Relaxed structures: Cd2ZnTe3

Films of Cd2ZnTe3 with (110) faces were cut to different thicknesses. Each has the bulk's composition, and bare surfaces. Indices refer to the conventional cell of the ordered crystal (Cmc21). On the hexagonal axes of the simpler crystal in which Zn and Cd aren't told apart, (110) is of the type {21-30}. The in-plane lattice was held at the bulk's, and all atoms relaxed.

The (110) surface of Cd2ZnTe3 (Cmc21), 4.4 Å film, relaxed in PBEsol (Quantum ESPRESSO):
12
Lattice="7.3708 0 0 0 11.8879 0 0 0 16.4198" pbc="T T F"
Te 2.499 9.316 6.45
Te 6.363 6.989 6.702
Te 2.639 1.859 7.434
Zn 0.137 9.181 7.463
Cd 3.821 7.268 7.753
Cd 3.89 11.305 7.762
Cd 0.205 1.424 8.658
Cd 0.135 5.461 8.667
Zn 3.822 3.547 8.957
Te 6.325 10.87 8.986
Te 2.678 5.74 9.718
Te 6.184 3.412 9.969

The (110) surface of Cd2ZnTe3 (Cmc21), 8.8 Å film, relaxed in PBEsol (Quantum ESPRESSO):
24
Lattice="7.3708 0 0 0 11.8879 0 0 0 20.8081" pbc="T T F"
Te 2.593 9.491 6.281
Te 6.496 6.818 6.714
Zn 0.252 9.063 7.223
Cd 3.906 7.384 7.447
Te 2.852 1.86 7.744
Cd 3.472 11.098 8.4
Cd 0.3 1.463 8.59
Te 6.371 10.89 8.615
Cd 7.274 6.03 9.271
Te 2.734 5.835 9.437
Zn 3.575 3.319 9.763
Te 6.242 3.445 9.896
Te 2.557 10.124 10.912
Zn 7.261 10.25 11.045
Te 6.42 7.734 11.371
Cd 3.589 7.539 11.537
Cd 3.985 0.218 12.218
Te 2.685 2.679 12.193
Cd 7.157 2.471 12.408
Te 6.537 11.709 13.065
Cd 0.22 6.185 13.361
Zn 3.938 4.506 13.585
Te 2.81 6.751 14.094
Te 6.279 4.078 14.527

The (110) surface of Cd2ZnTe3 (Cmc21), 13.2 Å film, relaxed in PBEsol (Quantum ESPRESSO):
36
Lattice="7.3708 0 0 0 11.8879 0 0 0 25.1964" pbc="T T F"
Te 2.623 9.47 6.282
Te 6.527 6.812 6.703
Zn 0.276 9.06 7.216
Cd 3.932 7.351 7.434
Te 2.892 1.901 7.779
Cd 3.507 11.131 8.358
Cd 0.338 1.456 8.579
Te 6.393 10.9 8.593
Cd 7.323 5.996 9.247
Te 2.767 5.781 9.416
Zn 3.617 3.275 9.865
Te 6.277 3.432 9.894
Te 2.574 10.183 10.859
Zn 7.3 10.157 10.988
Te 6.427 7.705 11.32
Cd 3.609 7.617 11.379
Te 2.774 2.63 12.298
Cd 7.315 2.542 12.364
Cd 3.63 11.868 12.832
Te 6.459 11.78 12.898
Cd 7.294 6.793 13.818
Te 2.742 6.705 13.876
Zn 3.614 4.253 14.209
Te 6.259 4.227 14.337
Te 2.592 10.977 15.303
Zn 7.302 11.135 15.332
Te 6.452 8.628 15.78
Cd 3.638 8.414 15.949
Cd 4.023 1.066 16.617
Te 2.708 3.51 16.603
Cd 7.193 3.278 16.839
Te 6.578 0.621 17.417
Cd 0.247 7.059 17.762
Zn 3.961 5.35 17.98
Te 2.842 7.598 18.494
Te 6.309 4.939 18.914
